Relaxed structures: Ga2AlAs3

Hydrostatic pressure was applied to Ga2AlAs3. The atoms and the lattice relaxed at each pressure.

Ga2AlAs3 (P3m1), relaxed in r2SCAN (VASP):
{"group": "P3m1", "cell": {"a": 4.01, "c": 9.819}, "sites": [["Al", "1b", "1/3", "2/3", 0.3339], ["As", "1a", 0, 0, 0.75], ["As", "1b", "1/3", "2/3", 0.0836], ["As", "1c", "2/3", "1/3", 0.4162], ["Ga", "1a", 0, 0, 0.9996], ["Ga", "1c", "2/3", "1/3", 0.6667]]}

Ga2AlAs3 (P3m1), at 1 GPa, relaxed in r2SCAN (VASP):
{"group": "P3m1", "cell": {"a": 3.993, "c": 9.777}, "sites": [["Al", "1b", "1/3", "2/3", 0.3339], ["As", "1a", 0, 0, 0.7499], ["As", "1b", "1/3", "2/3", 0.0836], ["As", "1c", "2/3", "1/3", 0.4162], ["Ga", "1a", 0, 0, 0.9996], ["Ga", "1c", "2/3", "1/3", 0.6667]]}

Ga2AlAs3 (P3m1), at 1 GPa, relaxed in PBEsol (VASP):
{"group": "P3m1", "cell": {"a": 3.991, "c": 9.771}, "sites": [["Al", "1b", "1/3", "2/3", 0.3338], ["As", "1a", 0, 0, 0.75], ["As", "1b", "1/3", "2/3", 0.0831], ["As", "1c", "2/3", "1/3", 0.4167], ["Ga", "1a", 0, 0, 0.9995], ["Ga", "1c", "2/3", "1/3", 0.667]]}

Ga2AlAs3 (P3m1), at 2 GPa, relaxed in r2SCAN (VASP):
{"group": "P3m1", "cell": {"a": 3.976, "c": 9.738}, "sites": [["Al", "1b", "1/3", "2/3", 0.3339], ["As", "1a", 0, 0, 0.7499], ["As", "1b", "1/3", "2/3", 0.0836], ["As", "1c", "2/3", "1/3", 0.4163], ["Ga", "1a", 0, 0, 0.9995], ["Ga", "1c", "2/3", "1/3", 0.6667]]}

Ga2AlAs3 (P3m1), at 2 GPa, relaxed in PBEsol (VASP):
{"group": "P3m1", "cell": {"a": 3.973, "c": 9.729}, "sites": [["Al", "1b", "1/3", "2/3", 0.3338], ["As", "1a", 0, 0, 0.7499], ["As", "1b", "1/3", "2/3", 0.083], ["As", "1c", "2/3", "1/3", 0.4168], ["Ga", "1a", 0, 0, 0.9995], ["Ga", "1c", "2/3", "1/3", 0.667]]}

Ga2AlAs3 (P3m1), at 4 GPa, relaxed in r2SCAN (VASP):
{"group": "P3m1", "cell": {"a": 3.946, "c": 9.662}, "sites": [["Al", "1b", "1/3", "2/3", 0.3339], ["As", "1a", 0, 0, 0.7499], ["As", "1b", "1/3", "2/3", 0.0836], ["As", "1c", "2/3", "1/3", 0.4163], ["Ga", "1a", 0, 0, 0.9995], ["Ga", "1c", "2/3", "1/3", 0.6667]]}

Ga2AlAs3 (P3m1), at 4 GPa, relaxed in PBEsol (VASP):
{"group": "P3m1", "cell": {"a": 3.942, "c": 9.651}, "sites": [["Al", "1b", "1/3", "2/3", 0.3337], ["As", "1a", 0, 0, 0.7499], ["As", "1b", "1/3", "2/3", 0.083], ["As", "1c", "2/3", "1/3", 0.4168], ["Ga", "1a", 0, 0, 0.9995], ["Ga", "1c", "2/3", "1/3", 0.667]]}
